Relaxed structures: MgSc5Ir4

Films of MgSc5Ir4 with (110) faces were cut to different thicknesses. Each has the bulk's composition, and bare surfaces. Indices refer to the conventional cell of the ordered crystal (P4/mmm). The in-plane lattice was held at the bulk's, and all atoms relaxed.

MgSc5Ir4 (P4/mmm), relaxed in r2SCAN+D3(BJ):
{"group": "P4/mmm", "cell": {"a": 3.14, "c": 18.246}, "sites": [["Ir", "2h", 0.5, 0.5, 0.0904], ["Ir", "2h", 0.5, 0.5, 0.2734], ["Mg", "1d", 0.5, 0.5, 0.5], ["Sc", "1a", 0, 0, 0], ["Sc", "2g", 0, 0, 0.1796], ["Sc", "2g", 0, 0, 0.3605]]}

The (110) surface of MgSc5Ir4 (P4/mmm), 4.4 Å film, relaxed in r2SCAN:
20
Lattice="18.4399 0 0 0 4.4621 0 0 0 15.214" pbc="T T F"
Sc 0 2.231 6.412
Sc 3.185 2.231 6.414
Sc 15.255 2.231 6.414
Sc 6.354 2.231 6.462
Sc 12.086 2.231 6.462
Ir 1.599 0 6.637
Ir 4.851 0 6.649
Ir 13.589 0 6.649
Ir 16.841 0 6.637
Mg 9.22 0 6.656
Ir 1.599 2.231 8.577
Ir 4.851 2.231 8.565
Mg 9.22 2.231 8.558
Ir 13.589 2.231 8.565
Ir 16.841 2.231 8.577
Sc 0 0 8.802
Sc 3.185 0 8.8
Sc 6.354 0 8.752
Sc 12.086 0 8.752
Sc 15.255 0 8.8

The (110) surface of MgSc5Ir4 (P4/mmm), 4.4 Å film, relaxed in PBEsol:
20
Lattice="18.2791 0 0 0 4.428 0 0 0 15.214" pbc="T T F"
Sc 0 2.214 6.408
Sc 3.163 2.214 6.411
Sc 15.116 2.214 6.411
Sc 6.309 2.214 6.464
Sc 11.97 2.214 6.464
Mg 9.14 0 6.645
Ir 1.588 0 6.655
Ir 4.811 0 6.663
Ir 13.468 0 6.663
Ir 16.692 0 6.655
Ir 1.588 2.214 8.559
Ir 4.811 2.214 8.551
Mg 9.14 2.214 8.569
Ir 13.468 2.214 8.551
Ir 16.692 2.214 8.559
Sc 6.309 0 8.75
Sc 11.97 0 8.75
Sc 0 0 8.806
Sc 3.163 0 8.803
Sc 15.116 0 8.803

The (110) surface of MgSc5Ir4 (P4/mmm), 4.4 Å film, relaxed in r2SCAN+D3(BJ):
20
Lattice="18.2443 0 0 0 4.4407 0 0 0 15.214" pbc="T T F"
Sc 0 2.22 6.404
Sc 3.174 2.22 6.407
Sc 15.07 2.22 6.407
Sc 6.334 2.22 6.454
Sc 11.91 2.22 6.454
Ir 1.592 0 6.633
Ir 4.832 0 6.646
Mg 9.122 0 6.648
Ir 13.412 0 6.646
Ir 16.653 0 6.633
Ir 1.592 2.22 8.581
Ir 4.832 2.22 8.568
Mg 9.122 2.22 8.566
Ir 13.412 2.22 8.568
Ir 16.653 2.22 8.581
Sc 0 0 8.81
Sc 3.174 0 8.807
Sc 6.334 0 8.76
Sc 11.91 0 8.76
Sc 15.07 0 8.807

The (110) surface of MgSc5Ir4 (P4/mmm), 6.6 Å film, relaxed in r2SCAN:
30
Lattice="18.4399 0 0 0 4.4621 0 0 0 17.428" pbc="T T F"
Sc 0 2.231 6.339
Sc 3.167 2.231 6.338
Sc 15.273 2.231 6.338
Sc 6.314 2.231 6.409
Sc 12.126 2.231 6.409
Ir 1.593 0 6.549
Ir 16.847 0 6.549
Ir 4.854 0 6.611
Ir 13.586 0 6.611
Mg 9.22 0 6.677
Sc 0 0 8.714
Sc 3.175 0 8.714
Sc 6.418 0 8.714
Sc 12.021 0 8.714
Sc 15.265 0 8.714
Ir 1.604 2.231 8.714
Ir 4.867 2.231 8.714
Mg 9.22 2.231 8.714
Ir 13.573 2.231 8.714
Ir 16.836 2.231 8.714
Ir 4.854 0 10.817
Mg 9.22 0 10.751
Ir 13.586 0 10.817
Ir 1.593 0 10.879
Ir 16.847 0 10.879
Sc 6.314 2.231 11.019
Sc 12.126 2.231 11.019
Sc 0 2.231 11.089
Sc 3.167 2.231 11.09
Sc 15.273 2.231 11.09

The (110) surface of MgSc5Ir4 (P4/mmm), 6.6 Å film, relaxed in PBEsol:
30
Lattice="18.2791 0 0 0 4.428 0 0 0 17.428" pbc="T T F"
Sc 0 2.214 6.354
Sc 3.149 2.214 6.357
Sc 6.272 2.214 6.417
Sc 12.007 2.214 6.417
Sc 15.13 2.214 6.357
Ir 1.583 0 6.568
Ir 4.824 0 6.633
Mg 9.14 0 6.644
Ir 13.455 0 6.633
Ir 16.696 0 6.568
Sc 0 0 8.714
Sc 3.157 0 8.714
Sc 6.395 0 8.714
Sc 11.884 0 8.714
Sc 15.122 0 8.714
Ir 1.594 2.214 8.714
Ir 4.839 2.214 8.714
Mg 9.14 2.214 8.714
Ir 13.44 2.214 8.714
Ir 16.685 2.214 8.714
Ir 4.824 0 10.795
Mg 9.14 0 10.784
Ir 13.455 0 10.795
Ir 1.583 0 10.86
Ir 16.696 0 10.86
Sc 6.272 2.214 11.011
Sc 12.007 2.214 11.011
Sc 0 2.214 11.074
Sc 3.149 2.214 11.071
Sc 15.13 2.214 11.071

The (110) surface of MgSc5Ir4 (P4/mmm), 6.6 Å film, relaxed in r2SCAN+D3(BJ):
30
Lattice="18.2443 0 0 0 4.4407 0 0 0 17.428" pbc="T T F"
Sc 0 2.22 6.333
Sc 3.158 2.22 6.336
Sc 15.086 2.22 6.336
Sc 6.298 2.22 6.395
Sc 11.946 2.22 6.395
Ir 1.586 0 6.549
Ir 16.658 0 6.549
Ir 4.838 0 6.609
Mg 9.122 0 6.645
Ir 13.406 0 6.609
Sc 0 0 8.714
Sc 3.165 0 8.714
Sc 6.401 0 8.714
Sc 11.843 0 8.714
Sc 15.079 0 8.714
Ir 1.599 2.22 8.714
Ir 4.854 2.22 8.714
Mg 9.122 2.22 8.714
Ir 13.39 2.22 8.714
Ir 16.645 2.22 8.714
Ir 4.838 0 10.819
Mg 9.122 0 10.783
Ir 13.406 0 10.819
Ir 1.586 0 10.88
Ir 16.658 0 10.88
Sc 6.298 2.22 11.033
Sc 11.946 2.22 11.033
Sc 0 2.22 11.095
Sc 3.158 2.22 11.092
Sc 15.086 2.22 11.092

The (110) surface of MgSc5Ir4 (P4/mmm), 8.9 Å film, relaxed in r2SCAN+D3(BJ):
40
Lattice="18.2443 0 0 0 4.4407 0 0 0 19.6421" pbc="T T F"
Sc 0 2.22 6.301
Sc 3.184 2.22 6.307
Sc 15.06 2.22 6.307
Sc 6.323 2.22 6.379
Sc 11.921 2.22 6.379
Ir 1.603 0 6.553
Ir 4.87 0 6.613
Ir 13.374 0 6.613
Ir 16.641 0 6.553
Mg 9.122 0 6.661
Sc 0 0 8.676
Sc 3.195 0 8.678
Sc 6.444 0 8.684
Sc 11.8 0 8.684
Sc 15.049 0 8.678
Ir 1.608 2.22 8.659
Ir 4.89 2.22 8.691
Mg 9.122 2.22 8.744
Ir 13.354 2.22 8.691
Ir 16.636 2.22 8.659
Mg 9.122 0 10.898
Ir 1.608 0 10.983
Ir 4.89 0 10.951
Ir 13.354 0 10.951
Ir 16.636 0 10.983
Sc 0 2.22 10.966
Sc 3.195 2.22 10.964
Sc 6.444 2.22 10.958
Sc 11.8 2.22 10.958
Sc 15.049 2.22 10.964
Ir 4.87 2.22 13.029
Mg 9.122 2.22 12.981
Ir 13.374 2.22 13.029
Ir 1.603 2.22 13.089
Ir 16.641 2.22 13.089
Sc 0 0 13.342
Sc 3.184 0 13.335
Sc 6.323 0 13.263
Sc 11.921 0 13.263
Sc 15.06 0 13.335
